Relaxed structures: Sc5InN6

In Sc5InN6, a fraction x of the Sc atoms was replaced by Y. Every composition used one cell of 12 atoms with 5 of these sites, and the atoms and the lattice relaxed.

Y3Sc2InN6 (Cm), relaxed in PBE (VASP):
{"group": "Cm", "cell": {"a": 17.395, "b": 3.365, "c": 5.832, "beta": 108.87}, "sites": [["In", "2a", 0.0029, 0.5, 0.009], ["N", "2a", 0.0828, 0, 0.9276], ["N", "2a", 0.0889, 0.5, 0.4172], ["N", "2a", 0.2487, 0, 0.7445], ["N", "2a", 0.2491, 0.5, 0.2497], ["N", "2a", 0.4113, 0.5, 0.0857], ["N", "2a", 0.4124, 0, 0.5528], ["Sc", "2a", 0.169, 0, 0.3398], ["Sc", "2a", 0.3335, 0, 0.1721], ["Y", "2a", 0.1673, 0.5, 0.8413], ["Y", "2a", 0.3343, 0.5, 0.669], ["Y", "2a", 0.4997, 0.5, 0.4915]]}

Y5InN6 (C2/m), relaxed in PBE (VASP):
{"group": "C2/m", "cell": {"a": 17.808, "b": 3.454, "c": 5.98, "beta": 109.01}, "sites": [["In", "2b", 0, 0.5, 0], ["N", "4i", 0.083, 0, 0.9178], ["N", "4i", 0.0848, 0.5, 0.428], ["N", "4i", 0.2494, 0.5, 0.2489], ["Y", "2c", 0, 0, 0.5], ["Y", "4i", 0.1652, 0, 0.3319], ["Y", "4i", 0.1658, 0.5, 0.8349]]}
